Relaxed structures: GaAl3N3As

One point defect at a time was put into GaAl3N3As: N vacancy (next to 1 Al and 3 Ga); As vacancy. The perfect cell has 32 atoms. Its lattice was held, and the atoms relaxed.

GaAl3N3As (P3m1), relaxed in PBEsol:
{"group": "P3m1", "cell": {"a": 3.273, "c": 11.279}, "sites": [["Al", "1b", "1/3", "2/3", 0.0514], ["Al", "1c", "2/3", "1/3", 0.2666], ["Al", "1c", "2/3", "1/3", 0.7079], ["As", "1c", "2/3", "1/3", 0.9283], ["Ga", "1b", "1/3", "2/3", 0.4881], ["N", "1b", "1/3", "2/3", 0.219], ["N", "1b", "1/3", "2/3", 0.6638], ["N", "1c", "2/3", "1/3", 0.4349]]}

GaAl3N3As (P3m1), relaxed in r2SCAN+SOC:
{"group": "P3m1", "cell": {"a": 3.311, "c": 11.088}, "sites": [["Al", "1b", "1/3", "2/3", 0.9544], ["Al", "1c", "2/3", "1/3", 0.2885], ["Al", "1c", "2/3", "1/3", 0.7356], ["As", "1c", "2/3", "1/3", 0.0677], ["Ga", "1b", "1/3", "2/3", 0.5116], ["N", "1b", "1/3", "2/3", 0.3335], ["N", "1b", "1/3", "2/3", 0.7838], ["N", "1c", "2/3", "1/3", 0.5649]]}

A neutral N vacancy (next to 1 Al and 3 Ga) in GaAl3N3As (P3m1), 32-atom cell, relaxed in r2SCAN:
{"group": "P3m1", "cell": {"a": 6.62, "c": 11.091}, "sites": [["Al", "1a", 0, 0, 0.2856], ["Al", "1a", 0, 0, 0.7071], ["Al", "1b", "1/3", "2/3", 0.0474], ["Al", "3d", 0.333, 0.1665, 0.0498], ["Al", "3d", 0.5, 0.0001, 0.2682], ["Al", "3d", 0.5003, 0.0007, 0.7035], ["As", "1a", 0, 0, 0.9315], ["As", "3d", 0.5008, 0.0015, 0.93], ["Ga", "1b", "1/3", "2/3", 0.4864], ["Ga", "3d", 0.3183, 0.1591, 0.4822], ["N", "1b", "1/3", "2/3", 0.2165], ["N", "1b", "1/3", "2/3", 0.6655], ["N", "3d", 0.001, 0.5005, 0.4374], ["N", "3d", 0.3317, 0.1658, 0.6652], ["N", "3d", 0.3336, 0.1668, 0.2189]]}

A neutral N vacancy (next to 1 Al and 3 Ga) in GaAl3N3As (P3m1), 32-atom cell, relaxed in PBEsol:
{"group": "P3m1", "cell": {"a": 6.546, "c": 11.279}, "sites": [["Al", "1a", 0, 0, 0.2794], ["Al", "1a", 0, 0, 0.7072], ["Al", "1b", "1/3", "2/3", 0.0504], ["Al", "3d", 0.3414, 0.1707, 0.0526], ["Al", "3d", 0.5001, 0.0002, 0.2697], ["Al", "3d", 0.5004, 0.0008, 0.702], ["As", "1a", 0, 0, 0.9342], ["As", "3d", 0.0013, 0.5007, 0.9262], ["Ga", "1b", "1/3", "2/3", 0.4865], ["Ga", "3d", 0.3135, 0.1567, 0.4833], ["N", "1b", "1/3", "2/3", 0.2175], ["N", "1b", "1/3", "2/3", 0.6632], ["N", "3d", 0.0002, 0.5001, 0.4372], ["N", "3d", 0.3317, 0.1659, 0.6646], ["N", "3d", 0.3335, 0.1667, 0.22]]}

A neutral N vacancy (next to 1 Al and 3 Ga) in GaAl3N3As (P3m1), 32-atom cell, relaxed in r2SCAN+SOC:
{"group": "P3m1", "cell": {"a": 6.622, "c": 11.088}, "sites": [["Al", "1a", 0, 0, 0.2853], ["Al", "1a", 0, 0, 0.7072], ["Al", "1b", "1/3", "2/3", 0.0474], ["Al", "3d", 0.3332, 0.1666, 0.0498], ["Al", "3d", 0.5, 0.0001, 0.2682], ["Al", "3d", 0.5003, 0.0007, 0.7035], ["As", "1a", 0, 0, 0.9317], ["As", "3d", 0.5007, 0.0014, 0.93], ["Ga", "1b", "1/3", "2/3", 0.4864], ["Ga", "3d", 0.3184, 0.1592, 0.4822], ["N", "1b", "1/3", "2/3", 0.2166], ["N", "1b", "1/3", "2/3", 0.6655], ["N", "3d", 0.0009, 0.5005, 0.4374], ["N", "3d", 0.3317, 0.1658, 0.6652], ["N", "3d", 0.3337, 0.1668, 0.2188]]}

A neutral As vacancy in GaAl3N3As (P3m1), 32-atom cell, relaxed in r2SCAN:
{"group": "P3m1", "cell": {"a": 6.62, "c": 11.091}, "sites": [["Al", "1a", 0, 0, 0.2639], ["Al", "1a", 0, 0, 0.7274], ["Al", "1b", "1/3", "2/3", 0.0472], ["Al", "3d", 0.2736, 0.1368, 0.0453], ["Al", "3d", 0.5001, 0.0002, 0.7107], ["Al", "3d", 0.5023, 0.0046, 0.2641], ["As", "3d", 0.5058, 0.0116, 0.9346], ["Ga", "1b", "1/3", "2/3", 0.488], ["Ga", "3d", 0.3315, 0.1658, 0.4899], ["N", "1a", 0, 0, 0.4355], ["N", "1b", "1/3", "2/3", 0.2159], ["N", "1b", "1/3", "2/3", 0.667], ["N", "3d", 0.0004, 0.5002, 0.4359], ["N", "3d", 0.3343, 0.1671, 0.6682], ["N", "3d", 0.3357, 0.1679, 0.217]]}

A neutral As vacancy in GaAl3N3As (P3m1), 32-atom cell, relaxed in PBEsol:
{"group": "P3m1", "cell": {"a": 6.546, "c": 11.279}, "sites": [["Al", "1a", 0, 0, 0.2662], ["Al", "1a", 0, 0, 0.7294], ["Al", "1b", "1/3", "2/3", 0.0493], ["Al", "3d", 0.2727, 0.1364, 0.0472], ["Al", "3d", 0.5002, 0.0004, 0.7096], ["Al", "3d", 0.5021, 0.0042, 0.2651], ["As", "3d", 0.5068, 0.0136, 0.9322], ["Ga", "1b", "1/3", "2/3", 0.4884], ["Ga", "3d", 0.3317, 0.1658, 0.4907], ["N", "1a", 0, 0, 0.4354], ["N", "1b", "1/3", "2/3", 0.2161], ["N", "1b", "1/3", "2/3", 0.6656], ["N", "3d", 0.0003, 0.5002, 0.4352], ["N", "3d", 0.3334, 0.1667, 0.6666], ["N", "3d", 0.3351, 0.1675, 0.2171]]}

A neutral As vacancy in GaAl3N3As (P3m1), 32-atom cell, relaxed in r2SCAN+SOC:
{"group": "P3m1", "cell": {"a": 6.622, "c": 11.088}, "sites": [["Al", "1a", 0, 0, 0.2639], ["Al", "1a", 0, 0, 0.7274], ["Al", "1b", "1/3", "2/3", 0.0471], ["Al", "3d", 0.2736, 0.1368, 0.0453], ["Al", "3d", 0.5001, 0.0002, 0.7107], ["Al", "3d", 0.5023, 0.0046, 0.2641], ["As", "3d", 0.5058, 0.0116, 0.9346], ["Ga", "1b", "1/3", "2/3", 0.488], ["Ga", "3d", 0.3315, 0.1658, 0.4899], ["N", "1a", 0, 0, 0.4355], ["N", "1b", "1/3", "2/3", 0.2159], ["N", "1b", "1/3", "2/3", 0.667], ["N", "3d", 0.0004, 0.5002, 0.4359], ["N", "3d", 0.3342, 0.1671, 0.6682], ["N", "3d", 0.3357, 0.1678, 0.217]]}
